Relaxed structures from a DFT study of interstitial W in InSe (R3m)

They can include metastable forms and reference structures, such as a clean host or a free molecule. Learned potentials proposed many of the starting structures, and made any amorphous part.

A periodic cell (In24Se24W, charge -1, net moment 3 μB), relaxed in HSE06:
49
Lattice="-8.0384 2.3205 -8.4174 -2.0096 -8.1217 -8.4174 -10.048 1.1602 8.4174" pbc="T T T"
In -10.032 -5.665 -14.128
Se -10.054 -3.401 -12.788
Se -11.888 -2.438 -9.794
Se -6.117 -5.796 -9.695
Se -8.018 -2.322 -9.716
Se -10.052 -6.031 -9.538
In -16.066 -4.667 -8.564
In -13.759 -1.188 -8.553
In -11.957 -4.744 -8.462
In -8.172 -4.683 -8.475
In -4.12 -4.644 -8.452
In -10.016 -1.19 -8.436
W -16.297 -1.842 -7.198
In -16.074 -4.644 -5.761
In -4.017 -4.602 -5.665
In -12.06 -4.543 -5.695
In -8.028 -4.548 -5.697
In -10.015 -1.11 -5.652
In -6.035 -1.096 -5.678
In -13.853 -0.956 -5.719
Se -15.98 -2.264 -4.631
Se -14.09 -5.727 -4.46
Se -6.028 1.248 -4.466
Se -10.037 -5.677 -4.387
Se -6.037 -5.709 -4.381
Se -12.005 -2.265 -4.369
Se -4.028 -2.268 -4.435
Se -8.002 -2.25 -4.38
Se -10.007 1.24 -4.448
Se -14.028 1.242 -4.303
Se -12.373 -4.755 -1.522
Se -10.087 -1.191 -1.35
Se -7.872 -4.657 -1.336
Se -14.075 -1.145 -1.252
Se -16.128 2.338 -1.316
Se -12.023 2.269 -1.26
Se -6.073 -1.169 -1.242
Se -2.116 -1.183 -1.242
In -10.458 -3.592 -0.263
In -0.083 0.007 -0.078
In -11.997 -0.059 -0.005
In -16.097 0.014 -0.037
In -4.126 0.018 0.019
In -8.149 -1.356 0.489
In -10.235 -3.094 2.784
In -12.029 0.048 2.775
In -8.084 0.103 2.833
In -4.036 0.088 2.799
Se -10.124 -0.949 4.278

A periodic cell (In24Se24W, charge +3, net moment 3 μB), relaxed in DD-RSH-CAM:
49
Lattice="-8.0384 2.3205 -8.4174 -2.0096 -8.1217 -8.4174 -10.048 1.1602 8.4174" pbc="T T T"
In -10.009 -5.791 -14.075
Se -10.044 -3.464 -12.838
Se -6.052 -5.877 -9.799
Se -10.087 -5.814 -9.774
Se -8.096 -2.326 -9.794
Se -12.211 -2.204 -9.596
In -8.046 -4.663 -8.573
In -16.042 -4.699 -8.476
In -12.109 -4.7 -8.484
In -9.982 -1.126 -8.445
In -14.094 -1.123 -7.993
In -8.06 -4.697 -5.787
In -3.952 -4.69 -5.807
In -6.015 -1.079 -5.823
In -16.063 -4.631 -5.656
In -12.048 -4.622 -5.665
In -10.096 -1.141 -5.589
In -12.06 2.225 -5.611
In -14.076 -1.148 -5.221
Se -14.05 -5.789 -4.385
Se -10.024 -5.791 -4.438
Se -5.994 -5.65 -4.383
Se -7.867 -2.408 -4.43
Se -4.162 -2.411 -4.43
Se -6.002 1.134 -4.412
Se -10.012 1.177 -4.354
Se -16.162 -2.376 -4.286
Se -11.973 -2.378 -4.262
Se -14.074 1.279 -4.246
W -6.002 -3.469 -2.807
Se -12.002 -4.662 -1.364
Se -14.086 -1.186 -1.379
Se -16.06 2.375 -1.367
Se -1.973 -1.162 -1.29
Se -10.117 -1.139 -1.33
Se -12.067 2.263 -1.335
Se -7.863 -4.542 -1.227
Se -6.037 -1.31 -1.24
In -14.069 -3.531 -0.184
In -16.104 0.014 -0.196
In -10.078 -3.426 -0.067
In -8.136 0.002 -0.068
In -12.007 -6.939 -0.038
In -12.149 -0.043 -0.034
In -3.949 0.001 -0.046
In -10.027 -3.486 2.752
In -11.999 0.033 2.8
In -8.024 0 2.755
Se -10.026 -1.168 4.024

A periodic cell (In24Se24W, charge +2, net moment 4 μB), relaxed in DD-RSH-CAM:
49
Lattice="-8.0384 2.3205 -8.4174 -2.0096 -8.1217 -8.4174 -10.048 1.1602 8.4174" pbc="T T T"
In -10.025 -5.825 -14.073
Se -10.056 -3.492 -12.839
Se -6.044 -5.901 -9.811
Se -10.089 -5.786 -9.76
Se -8.088 -2.348 -9.789
Se -12.224 -2.188 -9.614
In -8.015 -4.691 -8.565
In -16.043 -4.68 -8.474
In -12.106 -4.665 -8.482
In -10.001 -1.107 -8.501
In -14.077 -1.052 -8.017
In -4.006 -4.769 -5.799
In -8.028 -4.744 -5.774
In -6.031 -1.1 -5.827
In -16.058 -4.629 -5.656
In -12.04 -4.616 -5.666
In -10.133 -1.12 -5.658
In -11.97 2.325 -5.621
In -14.071 -1.118 -5.251
Se -7.902 -2.422 -4.464
Se -4.175 -2.44 -4.461
Se -14.043 -5.787 -4.389
Se -10.03 -5.795 -4.434
Se -5.991 1.121 -4.426
Se -6.006 -5.64 -4.294
Se -16.149 -2.375 -4.291
Se -11.977 -2.365 -4.284
Se -9.976 1.107 -4.342
Se -14.026 1.286 -4.275
W -6.069 -3.431 -2.828
Se -14.079 -1.189 -1.361
Se -16.049 2.374 -1.365
Se -12.005 -4.654 -1.343
Se -6.061 -1.269 -1.257
Se -10.109 -1.127 -1.288
Se -1.941 -1.149 -1.348
Se -12.064 2.271 -1.317
Se -7.884 -4.527 -1.198
In -14.097 -3.552 -0.175
In -16.105 0.013 -0.198
In -12.013 -6.949 -0.041
In -10.084 -3.42 -0.038
In -3.962 -0.059 -0.029
In -12.146 -0.036 -0.01
In -8.101 0.026 -0.048
In -10.038 -3.492 2.774
In -12.018 0.016 2.823
In -8.004 -0.014 2.77
Se -10.03 -1.172 4.04

A periodic cell (In24Se24W, charge +1, net moment 1 μB), relaxed in DD-RSH-CAM:
49
Lattice="-8.0384 2.3205 -8.4174 -2.0096 -8.1217 -8.4174 -10.048 1.1602 8.4174" pbc="T T T"
In -10.028 -5.803 -14.097
Se -10.008 -3.483 -12.845
Se -12.032 -2.311 -9.912
Se -10.075 -5.801 -9.7
Se -6.037 -5.838 -9.742
Se -8.119 -2.309 -9.711
In -16.045 -4.605 -8.509
In -12.123 -4.619 -8.513
In -8.032 -4.643 -8.508
In -10.117 -1.13 -8.409
In -14.074 -1.162 -8.241
In -8.002 -4.731 -5.717
In -3.994 -4.694 -5.7
In -16.059 -4.623 -5.689
In -12.059 -4.616 -5.697
In -6.054 -1.139 -5.736
In -9.979 -1.163 -5.555
In -12.037 2.347 -5.59
In -14.023 -1.157 -5.43
Se -10.055 -5.828 -4.482
Se -14.054 -5.767 -4.385
Se -10.019 1.19 -4.371
Se -6.003 1.155 -4.439
Se -7.838 -2.499 -4.305
Se -11.996 -2.361 -4.316
Se -4.171 -2.413 -4.339
Se -16.087 -2.344 -4.348
Se -14.058 1.209 -4.325
Se -5.987 -5.64 -4.237
W -6.023 -3.399 -2.512
Se -8.133 -4.68 -1.573
Se -6.005 -1.041 -1.519
Se -12.034 -4.634 -1.299
Se -14.08 -1.178 -1.301
Se -10.115 -1.137 -1.281
Se -1.992 -1.146 -1.283
Se -12.079 2.249 -1.304
Se -16.06 2.335 -1.319
In -12.032 -6.954 -0.052
In -14.083 -3.514 -0.081
In -10 -3.47 -0.081
In -16.119 -0.002 -0.112
In -8.053 -0.04 -0.088
In -12.131 -0.032 0.037
In -4.011 -0.021 -0.023
In -10.007 -3.492 2.734
In -8.027 -0.043 2.725
In -12.061 0.005 2.879
Se -10.026 -1.185 4.03

A periodic cell (In24Se24W), relaxed in DD-RSH-CAM:
49
Lattice="-8.0384 2.3205 -8.4174 -2.0096 -8.1217 -8.4174 -10.048 1.1602 8.4174" pbc="T T T"
In -10.135 -5.811 -14.112
Se -10.029 -3.519 -12.82
Se -12.041 -2.471 -10.249
Se -10.046 -5.815 -9.656
Se -8.163 -2.258 -9.568
Se -6.018 -5.986 -9.531
In -12.038 -4.519 -8.481
In -4.036 -4.683 -8.398
In -16.062 -4.562 -8.444
In -8.022 -4.647 -8.449
In -6.072 -1.17 -8.403
In -10.238 -1.04 -8.271
In -13.822 -1.03 -8.233
In -16.099 -4.597 -5.663
In -8.07 -4.648 -5.67
In -12.051 -4.549 -5.66
In -18.065 -1.21 -5.661
In -4.04 -4.7 -5.589
In -6.099 -1.137 -5.597
In -10.049 -1.147 -5.483
In -12.086 2.299 -5.452
In -14.115 -1.172 -5.437
Se -10.082 -5.815 -4.428
Se -14.056 -5.726 -4.431
Se -6.076 1.218 -4.44
Se -6.09 -5.774 -4.334
Se -16.142 -2.363 -4.264
Se -8.043 -2.377 -4.332
Se -4.01 -2.301 -4.339
Se -12.055 -2.334 -4.245
Se -14.103 1.164 -4.203
Se -10.017 1.185 -4.246
Se -1.875 -1.1 -1.884
Se -6.121 -1.072 -1.84
W -4.001 -2.319 -1.639
Se -12.047 -4.638 -1.246
Se -7.842 -4.531 -1.188
Se -14.098 -1.186 -1.219
Se -10.021 -1.164 -1.198
Se -16.07 2.329 -1.217
Se -12.046 2.324 -1.219
In -7.894 -0.062 -0.059
In -0.133 -0.069 -0.104
In -9.974 -3.531 -0.026
In -12.068 -0.015 0.012
In -4.033 -0.283 0.185
In -11.998 0.046 2.811
In -7.949 -0.026 2.76
Se -9.983 -1.184 3.965

A periodic cell (In24Se24W, charge -1, net moment 1 μB), relaxed in DD-RSH-CAM:
49
Lattice="-8.0384 2.3205 -8.4174 -2.0096 -8.1217 -8.4174 -10.048 1.1602 8.4174" pbc="T T T"
In -10.043 -5.684 -14.101
Se -10.031 -3.36 -12.869
Se -11.871 -2.439 -9.874
Se -6.085 -5.841 -9.685
Se -8.021 -2.321 -9.715
Se -10.038 -6.05 -9.593
In -13.916 -1.41 -8.705
In -16.074 -4.498 -8.622
In -11.937 -4.742 -8.531
In -8.165 -4.708 -8.511
In -4.098 -4.636 -8.479
In -10.033 -1.164 -8.486
W -16.081 -2.019 -7.138
In -12.106 -4.466 -5.759
In -4.025 -4.559 -5.686
In -8.056 -4.534 -5.72
In -10.067 -1.057 -5.682
In -6.04 -1.1 -5.68
In -16.121 -4.46 -5.641
In -14.18 -0.926 -5.492
Se -14.104 -5.68 -4.499
Se -6.027 1.234 -4.459
Se -6.036 -5.692 -4.424
Se -10.098 -5.621 -4.424
Se -4.048 -2.257 -4.401
Se -12.088 -2.181 -4.432
Se -8.057 -2.222 -4.426
Se -10.015 1.248 -4.401
Se -16.093 -2.284 -4.157
Se -14.037 1.347 -4.222
Se -8.052 -4.65 -1.67
Se -12.269 -4.731 -1.442
Se -2.082 -1.158 -1.295
Se -14.064 -1.142 -1.288
Se -16.1 2.341 -1.283
Se -6.035 -1.265 -1.233
Se -10.043 -1.225 -1.226
Se -12.062 2.291 -1.249
In -10.2 -3.694 -0.298
In -0.068 -0.014 -0.058
In -16.079 0.005 -0.048
In -12.016 -0.044 -0.007
In -4.108 -0.04 0.01
In -8.034 -1.474 0.574
In -12.073 0.066 2.781
In -4.03 0.076 2.808
In -8.058 0.171 2.8
In -9.959 -3.251 2.904
Se -10.115 -0.984 4.181

A periodic cell (In24Se24W, charge -2), relaxed in DD-RSH-CAM:
49
Lattice="-8.0384 2.3205 -8.4174 -2.0096 -8.1217 -8.4174 -10.048 1.1602 8.4174" pbc="T T T"
In -10.012 -5.679 -14.118
Se -10.059 -3.387 -12.833
Se -11.851 -2.448 -9.895
Se -6.092 -5.839 -9.668
Se -8.016 -2.316 -9.696
Se -10.033 -6.051 -9.585
In -16.034 -4.427 -8.6
In -13.888 -1.475 -8.639
In -11.944 -4.74 -8.536
In -8.169 -4.706 -8.496
In -4.086 -4.647 -8.481
In -10.043 -1.167 -8.484
W -16.093 -1.987 -7.155
In -12.154 -4.455 -5.766
In -4.016 -4.571 -5.686
In -8.082 -4.54 -5.704
In -16.153 -4.355 -5.688
In -10.079 -1.063 -5.679
In -6.037 -1.077 -5.681
In -14.187 -0.959 -5.504
Se -14.152 -5.669 -4.52
Se -6.014 1.244 -4.457
Se -6.041 -5.691 -4.433
Se -10.131 -5.622 -4.43
Se -4.048 -2.258 -4.422
Se -12.08 -2.187 -4.41
Se -8.054 -2.216 -4.432
Se -10.005 1.252 -4.422
Se -14.038 1.341 -4.238
Se -16.08 -2.247 -4.092
Se -8.053 -4.602 -1.675
Se -12.282 -4.733 -1.472
Se -2.061 -1.156 -1.282
Se -14.062 -1.145 -1.274
Se -12.061 2.292 -1.262
Se -16.061 2.351 -1.289
Se -5.997 -1.309 -1.222
Se -10.066 -1.249 -1.231
In -10.225 -3.728 -0.248
In -4.106 -0.051 0.011
In -16.069 0.029 -0.05
In -11.998 -0.035 -0.014
In -8.033 -1.53 0.563
In -12.065 0.081 2.773
In -4.035 0.069 2.807
In -8.067 0.166 2.765
In -9.974 -3.31 2.909
Se -10.124 -0.999 4.162
In -10.073 1.158 8.344

A periodic cell (In24Se24W, charge -3, net moment 1 μB), relaxed in DD-RSH-CAM:
49
Lattice="-8.0384 2.3205 -8.4174 -2.0096 -8.1217 -8.4174 -10.048 1.1602 8.4174" pbc="T T T"
In -10.029 -5.701 -14.086
Se -10.02 -3.398 -12.851
Se -11.806 -2.393 -9.924
Se -10.012 -6.004 -9.589
Se -6.094 -5.86 -9.61
Se -8.049 -2.264 -9.593
In -13.915 -1.404 -8.802
In -15.909 -4.489 -8.66
In -11.94 -4.689 -8.576
In -8.155 -4.681 -8.467
In -4.09 -4.635 -8.469
In -10.069 -1.122 -8.402
W -16.144 -2.049 -7.455
In -12.174 -4.495 -5.794
In -8.076 -4.556 -5.683
In -3.99 -4.607 -5.682
In -6.021 -1.034 -5.667
In -10.164 -1.077 -5.615
In -12.134 2.286 -5.597
In -16.211 -4.021 -5.48
In -17.747 -1.181 -5.389
In -14.507 -1.226 -5.358
Se -14.194 -5.637 -4.557
Se -6.038 -5.752 -4.457
Se -10.147 -5.705 -4.512
Se -4.021 -2.266 -4.458
Se -8.059 -2.207 -4.452
Se -12.156 -2.257 -4.409
Se -10.027 1.246 -4.388
Se -6.006 1.275 -4.433
Se -14.107 1.225 -4.271
Se -16.129 -2.261 -3.427
Se -8.16 -4.613 -1.804
Se -12.328 -4.729 -1.492
Se -5.95 -1.227 -1.353
Se -10.047 -1.097 -1.372
Se -11.981 2.28 -1.386
Se -16.031 2.358 -1.281
Se -13.989 -1.1 -1.187
Se -2.02 -1.137 -1.245
In -10.271 -3.558 -0.429
In -12.03 -6.928 -0.049
In -4.095 -0.073 0.03
In -11.921 0.034 0.005
In -16.045 0.055 -0.027
In -8.007 -1.544 0.417
In -8.063 0.064 2.696
In -12.014 0.091 2.785
Se -10.082 -1.064 4.12

A periodic cell (In24Se24W, charge +2, net moment 2 μB), relaxed in DD-RSH-CAM:
49
Lattice="-8.0384 2.3205 -8.4174 -2.0096 -8.1217 -8.4174 -10.048 1.1602 8.4174" pbc="T T T"
In -10.013 -5.789 -14.09
Se -10.026 -3.471 -12.832
Se -11.997 -2.337 -9.821
Se -10.079 -5.816 -9.727
Se -6.039 -5.833 -9.746
Se -8.076 -2.323 -9.737
In -16.046 -4.66 -8.501
In -12.111 -4.675 -8.486
In -8.049 -4.656 -8.517
In -10.021 -1.158 -8.41
In -14.051 -1.153 -8.258
In -6.004 -1.104 -5.757
In -8.031 -4.682 -5.729
In -3.977 -4.669 -5.722
In -16.054 -4.631 -5.688
In -12.062 -4.644 -5.673
In -10.05 -1.16 -5.552
In -12.052 2.292 -5.583
In -14.047 -1.151 -5.443
Se -14.066 -5.785 -4.371
Se -10.035 -5.803 -4.444
Se -7.857 -2.407 -4.365
Se -16.09 -2.34 -4.369
Se -10.008 1.184 -4.356
Se -5.993 1.163 -4.427
Se -6 -5.658 -4.309
Se -12.022 -2.367 -4.317
Se -4.165 -2.406 -4.34
Se -14.076 1.21 -4.318
W -6.02 -3.451 -2.573
Se -8.083 -4.66 -1.455
Se -6.03 -1.056 -1.459
Se -12.031 -4.647 -1.325
Se -14.087 -1.184 -1.325
Se -10.118 -1.135 -1.298
Se -12.068 2.249 -1.317
Se -16.071 2.349 -1.343
Se -2.016 -1.173 -1.245
In -14.068 -3.512 -0.099
In -10.044 -3.447 -0.071
In -16.096 0.015 -0.129
In -8.09 -0.025 -0.069
In -12.032 -6.949 -0.047
In -12.141 -0.041 0.016
In -4.011 0.01 -0.024
In -10.027 -3.484 2.738
In -8.039 -0.012 2.742
In -12.038 0.006 2.858
Se -10.026 -1.182 4.04

A periodic cell (In24Se24W, net moment 2 μB), relaxed in DD-RSH-CAM:
49
Lattice="-8.0384 2.3205 -8.4174 -2.0096 -8.1217 -8.4174 -10.048 1.1602 8.4174" pbc="T T T"
In -10.076 -5.82 -14.156
Se -10.016 -3.497 -12.913
Se -11.916 -2.587 -10.193
Se -10.052 -5.811 -9.653
Se -6.071 -5.774 -9.721
Se -8.183 -2.272 -9.676
In -12.11 -4.626 -8.492
In -6.147 -1.159 -8.48
In -10.351 -1.061 -8.511
In -16.013 -4.607 -8.446
In -8.061 -4.578 -8.439
In -13.374 -0.906 -8.167
In -4.04 -4.717 -5.69
In -12.074 -4.553 -5.673
In -9.959 -1.197 -5.661
In -6.129 -1.162 -5.682
In -8.018 -4.661 -5.638
In -16.109 -4.615 -5.64
In -14.163 -1.219 -5.5
Se -10.085 -5.807 -4.46
Se -14.068 -5.759 -4.384
Se -10.072 1.193 -4.444
Se -6.071 1.16 -4.439
Se -16.193 -2.384 -4.253
Se -4.157 -2.418 -4.343
Se -12.021 -2.305 -4.345
Se -14.059 1.194 -4.34
Se -6.011 -5.706 -4.24
Se -7.781 -2.509 -4.127
W -5.923 -3.504 -2.46
Se -6.095 -0.993 -1.609
Se -7.983 -4.661 -1.417
Se -1.976 -1.083 -1.436
Se -12.001 -4.59 -1.282
Se -14.134 -1.166 -1.251
Se -10.119 -1.126 -1.26
Se -12.08 2.22 -1.252
Se -16.027 2.332 -1.285
In -4.035 -0.047 -0.172
In -12.048 -6.951 -0.108
In -14.083 -3.516 -0.067
In -9.924 -3.454 -0.073
In -8.051 -0.047 -0.053
In -12.151 -0.059 0.067
In -9.996 -3.502 2.727
In -4.055 -0.11 2.684
In -8.012 -0.026 2.755
In -12.056 0.002 2.898
Se -10.02 -1.191 4.031

A periodic cell (In24Se24W, charge -2, net moment 2 μB), relaxed in DD-RSH-CAM:
49
Lattice="-8.0384 2.3205 -8.4174 -2.0096 -8.1217 -8.4174 -10.048 1.1602 8.4174" pbc="T T T"
In -10.028 -5.691 -14.09
Se -10.004 -3.379 -12.864
Se -11.839 -2.399 -9.904
Se -10.061 -6.009 -9.582
Se -6.093 -5.843 -9.633
Se -8.041 -2.299 -9.648
In -16.084 -4.525 -8.646
In -11.965 -4.683 -8.534
In -8.178 -4.7 -8.483
In -4.092 -4.63 -8.466
In -10.054 -1.14 -8.436
W -16.081 -2.016 -7.37
In -12.118 -4.485 -5.754
In -8.054 -4.553 -5.699
In -3.988 -4.589 -5.68
In -6.02 -1.057 -5.663
In -16.111 -4.193 -5.552
In -10.118 -1.076 -5.638
In -17.8 -1.098 -5.436
In -14.375 -1.121 -5.401
Se -14.134 -5.669 -4.525
Se -10.106 -5.686 -4.468
Se -6.022 -5.741 -4.456
Se -5.989 1.275 -4.466
Se -4.029 -2.265 -4.428
Se -12.118 -2.227 -4.4
Se -8.048 -2.219 -4.438
Se -10.011 1.242 -4.393
Se -14.072 1.267 -4.243
Se -16.109 -2.305 -3.647
Se -8.073 -4.676 -1.755
Se -12.3 -4.723 -1.467
Se -6.006 -1.172 -1.353
Se -2.065 -1.151 -1.274
Se -10.065 -1.139 -1.324
Se -16.118 2.329 -1.304
Se -12.054 2.309 -1.282
Se -14.042 -1.117 -1.233
In -10.221 -3.611 -0.392
In -5.872 -3.637 -0.402
In -0.048 0.014 -0.051
In -4.111 -0.054 0.019
In -16.078 0.025 -0.023
In -11.981 0.001 -0.001
In -8.027 -1.493 0.458
In -8.048 0.095 2.739
In -4.065 -0.008 2.814
In -12.033 0.064 2.782
Se -10.086 -1.045 4.138

A periodic cell (In24Se24W, charge -1, net moment 3 μB), relaxed in DD-RSH-CAM:
49
Lattice="-8.0384 2.3205 -8.4174 -2.0096 -8.1217 -8.4174 -10.048 1.1602 8.4174" pbc="T T T"
In -10.032 -5.666 -14.119
Se -10.053 -3.402 -12.779
Se -11.887 -2.439 -9.806
Se -6.116 -5.796 -9.707
Se -8.018 -2.323 -9.726
Se -10.052 -6.04 -9.542
In -16.065 -4.665 -8.574
In -13.756 -1.183 -8.565
In -11.957 -4.745 -8.472
In -8.172 -4.684 -8.485
In -4.12 -4.645 -8.461
In -10.017 -1.191 -8.445
W -16.298 -1.85 -7.199
In -16.075 -4.64 -5.749
In -4.016 -4.603 -5.656
In -12.059 -4.544 -5.686
In -8.028 -4.548 -5.689
In -6.035 -1.096 -5.669
In -13.851 -0.962 -5.713
In -10.015 -1.11 -5.642
Se -15.987 -2.252 -4.626
Se -14.089 -5.727 -4.451
Se -6.028 1.248 -4.455
Se -10.036 -5.674 -4.373
Se -6.037 -5.709 -4.371
Se -12.003 -2.268 -4.357
Se -8.002 -2.251 -4.37
Se -4.028 -2.268 -4.425
Se -10.007 1.239 -4.438
Se -14.029 1.237 -4.299
Se -12.374 -4.756 -1.534
Se -10.083 -1.195 -1.358
Se -7.875 -4.646 -1.338
Se -6.076 -1.165 -1.254
Se -14.074 -1.144 -1.261
Se -16.127 2.339 -1.324
Se -12.022 2.268 -1.271
Se -2.118 -1.183 -1.25
In -10.46 -3.592 -0.272
In -0.084 0.007 -0.086
In -11.995 -0.059 -0.014
In -16.097 0.014 -0.045
In -4.129 0.02 0.011
In -8.147 -1.348 0.482
In -10.238 -3.094 2.789
In -12.029 0.048 2.783
In -8.084 0.105 2.846
In -4.035 0.088 2.807
Se -10.123 -0.952 4.286

A periodic cell (In24Se24W, charge +1, net moment 3 μB), relaxed in DD-RSH-CAM:
49
Lattice="-8.0384 2.3205 -8.4174 -2.0096 -8.1217 -8.4174 -10.048 1.1602 8.4174" pbc="T T T"
In -10.037 -5.812 -14.112
Se -10.019 -3.496 -12.851
Se -11.976 -2.361 -9.929
Se -6.041 -5.891 -9.724
Se -10.081 -5.778 -9.685
Se -8.081 -2.35 -9.701
In -8.013 -4.682 -8.47
In -4.063 -4.711 -8.474
In -16.032 -4.624 -8.509
In -12.126 -4.623 -8.487
In -10.084 -1.132 -8.463
In -13.891 -0.968 -8.241
In -7.992 -4.715 -5.67
In -4.034 -4.724 -5.675
In -16.056 -4.624 -5.697
In -12.062 -4.615 -5.677
In -6.038 -1.121 -5.724
In -10.074 -1.144 -5.613
In -14.053 -1.124 -5.445
Se -10.058 -5.817 -4.457
Se -14.06 -5.779 -4.384
Se -16.091 -2.358 -4.35
Se -10.015 1.157 -4.388
Se -6.001 1.176 -4.444
Se -7.865 -2.43 -4.318
Se -4.162 -2.406 -4.339
Se -12.022 -2.348 -4.322
Se -14.036 1.236 -4.334
Se -6.006 -5.609 -4.144
W -6.036 -3.43 -2.529
Se -6.112 -0.961 -1.599
Se -8.091 -4.656 -1.482
Se -1.959 -1.18 -1.366
Se -12.039 -4.63 -1.28
Se -14.101 -1.209 -1.283
Se -10.133 -1.134 -1.277
Se -12.065 2.238 -1.295
Se -16.051 2.331 -1.322
In -10.005 -3.455 -0.064
In -4.032 -0.149 -0.084
In -16.114 0.002 -0.097
In -8.09 -0.011 -0.076
In -12.153 -0.051 0.039
In -10.012 -3.503 2.742
In -8.01 -0.029 2.736
In -3.981 0.024 2.76
In -12.042 -0.004 2.873
Se -10.013 -1.191 4.029
In -10.033 1.155 8.349

A periodic cell (In24Se24W, charge +1, net moment 3 μB), relaxed in HSE06:
49
Lattice="-8.0384 2.3205 -8.4174 -2.0096 -8.1217 -8.4174 -10.048 1.1602 8.4174" pbc="T T T"
In -10.041 -5.811 -14.12
Se -10.026 -3.492 -12.865
Se -11.968 -2.359 -9.917
Se -6.038 -5.888 -9.704
Se -10.078 -5.782 -9.683
Se -8.072 -2.356 -9.692
In -8.018 -4.687 -8.458
In -4.053 -4.712 -8.463
In -16.035 -4.624 -8.501
In -12.119 -4.626 -8.481
In -10.07 -1.135 -8.454
In -13.903 -0.972 -8.252
In -7.984 -4.713 -5.675
In -4.043 -4.722 -5.68
In -16.055 -4.622 -5.708
In -12.067 -4.616 -5.688
In -6.037 -1.127 -5.731
In -10.072 -1.141 -5.62
In -14.049 -1.128 -5.468
Se -10.058 -5.811 -4.472
Se -6 1.174 -4.462
Se -14.065 -5.782 -4.394
Se -16.087 -2.353 -4.368
Se -14.035 1.228 -4.355
Se -10.015 1.155 -4.395
Se -7.863 -2.431 -4.32
Se -4.168 -2.41 -4.334
Se -12.021 -2.347 -4.335
Se -6.007 -5.597 -4.139
W -6.04 -3.427 -2.52
Se -6.11 -0.954 -1.591
Se -8.103 -4.659 -1.478
Se -1.956 -1.18 -1.351
Se -12.036 -4.636 -1.278
Se -14.105 -1.21 -1.271
Se -10.13 -1.134 -1.262
Se -12.064 2.24 -1.281
Se -16.052 2.334 -1.315
In -10.011 -3.456 -0.056
In -4.031 -0.149 -0.07
In -16.113 0.006 -0.089
In -8.086 -0.01 -0.067
In -12.154 -0.053 0.049
In -10.016 -3.501 2.732
In -8.013 -0.028 2.728
In -3.977 0.032 2.755
In -12.049 -0.007 2.868
Se -10.017 -1.191 4.019
In -10.03 1.156 8.358

A periodic cell (In24Se24W, net moment 2 μB), relaxed in HSE06:
49
Lattice="-8.0384 2.3205 -8.4174 -2.0096 -8.1217 -8.4174 -10.048 1.1602 8.4174" pbc="T T T"
In -10.077 -5.826 -14.162
Se -10.02 -3.498 -12.93
Se -11.909 -2.6 -10.2
Se -6.075 -5.769 -9.702
Se -8.182 -2.263 -9.654
Se -10.053 -5.818 -9.649
In -12.105 -4.626 -8.489
In -6.142 -1.153 -8.467
In -10.365 -1.066 -8.502
In -16.015 -4.615 -8.441
In -8.072 -4.575 -8.429
In -13.363 -0.904 -8.17
In -4.042 -4.709 -5.696
In -16.105 -4.61 -5.653
In -12.08 -4.555 -5.687
In -9.949 -1.203 -5.669
In -6.13 -1.168 -5.685
In -8.017 -4.652 -5.646
In -14.164 -1.223 -5.519
Se -10.085 -5.799 -4.475
Se -10.074 1.189 -4.452
Se -6.063 1.158 -4.455
Se -14.073 -5.765 -4.398
Se -12.019 -2.306 -4.363
Se -14.059 1.192 -4.357
Se -16.191 -2.379 -4.266
Se -4.164 -2.418 -4.336
Se -6.015 -5.694 -4.248
Se -7.766 -2.517 -4.12
W -5.922 -3.507 -2.437
Se -6.088 -0.985 -1.601
Se -7.988 -4.67 -1.409
Se -1.98 -1.085 -1.415
Se -11.998 -4.592 -1.277
Se -10.123 -1.121 -1.25
Se -16.037 2.337 -1.277
Se -14.135 -1.171 -1.238
Se -12.076 2.222 -1.244
In -4.035 -0.04 -0.156
In -12.051 -6.947 -0.095
In -14.078 -3.519 -0.056
In -9.925 -3.451 -0.069
In -8.05 -0.05 -0.047
In -12.155 -0.056 0.077
In -9.997 -3.504 2.713
In -4.051 -0.107 2.682
In -8.011 -0.021 2.743
In -12.06 -0.004 2.89
Se -10.018 -1.193 4.015

A periodic cell (In24Se24W, charge +1, net moment 3 μB), relaxed in DD-RSH-CAM:
49
Lattice="-8.0384 2.3205 -8.4174 -2.0096 -8.1217 -8.4174 -10.048 1.1602 8.4174" pbc="T T T"
In -10.048 -5.789 -14.113
Se -10.023 -3.461 -12.878
Se -11.921 -2.478 -10.025
Se -10.059 -5.816 -9.695
Se -6.076 -5.82 -9.695
Se -8.137 -2.28 -9.708
In -12.104 -4.664 -8.496
In -16.038 -4.631 -8.484
In -8.069 -4.596 -8.469
In -6.114 -1.154 -8.483
In -10.202 -1.086 -8.492
In -13.802 -1.089 -8.242
In -4.016 -4.673 -5.711
In -16.078 -4.614 -5.677
In -12.07 -4.612 -5.681
In -8.041 -4.608 -5.669
In -10.023 -1.127 -5.651
In -6.095 -1.122 -5.688
In -12.042 2.283 -5.627
In -14.049 -1.157 -5.451
Se -10.056 -5.805 -4.461
Se -14.075 -5.758 -4.377
Se -10.028 1.195 -4.379
Se -6.027 1.188 -4.428
Se -6.024 -5.645 -4.268
Se -4.166 -2.397 -4.336
Se -16.111 -2.341 -4.345
Se -11.998 -2.335 -4.349
Se -14.058 1.216 -4.332
Se -7.834 -2.427 -4.181
W -5.981 -3.498 -2.522
Se -8.064 -4.679 -1.467
Se -6.049 -1.037 -1.503
Se -1.995 -1.109 -1.374
Se -12.029 -4.626 -1.317
Se -14.126 -1.17 -1.274
Se -10.126 -1.128 -1.28
Se -12.075 2.241 -1.292
Se -16.064 2.333 -1.298
In -12.052 -6.949 -0.071
In -14.08 -3.517 -0.089
In -10.002 -3.457 -0.088
In -8.076 -0.037 -0.065
In -4.004 -0.048 -0.054
In -12.153 -0.043 0.039
In -10.008 -3.479 2.72
In -8.022 -0.019 2.742
In -12.059 0.02 2.874
Se -10.031 -1.173 4.023
